Relaxed structures: CdTe

One point defect at a time was put into CdTe: Cd vacancy; H interstitial. The perfect cell has 36 atoms. Its lattice was held, and the atoms relaxed.

A neutral H interstitial in CdTe (P63mc), 36-atom cell, relaxed in PBEsol (Quantum ESPRESSO):
37
Lattice="-6.8881 -3.9769 7.5301 0 7.9537 7.5301 -6.8881 3.9769 -7.5301" pbc="T T T"
Te -4.611 2.646 -4.765
Te -9.184 2.651 -4.806
Te -6.902 6.615 -4.765
Te -11.472 1.331 -0.992
Te -6.896 1.331 -0.992
Te -9.184 5.293 -0.992
Te -4.648 5.271 -1.039
Te -2.296 1.359 -0.944
Te -6.859 9.263 -0.942
Cd -9.184 2.651 -0.032
Cd -4.61 2.652 -0.044
Cd -6.897 6.612 -0.044
Te -6.869 -1.331 2.765
Te -4.578 2.639 2.765
Te -9.184 2.651 2.783
Te -11.476 6.646 2.765
Te -6.892 6.646 2.765
Te -2.296 6.628 3.385
Cd -11.495 1.318 3.674
Cd -6.874 1.318 3.674
Cd -2.296 1.297 3.724
Cd -9.184 5.319 3.674
Cd -6.914 9.293 3.724
Cd -4.724 5.226 3.782
Te -6.833 1.294 6.491
Te -9.184 5.367 6.491
Te -4.621 5.286 6.588
Cd -9.184 2.651 7.142
Cd -2.296 6.629 7.413
Cd -6.87 -1.325 7.486
Cd -4.583 2.635 7.486
Cd -11.47 6.644 7.486
Cd -6.898 6.644 7.486
H -9.184 2.647 9.065
Cd -6.757 1.249 11.312
Cd -4.567 5.316 11.254
Cd -9.184 5.455 11.31
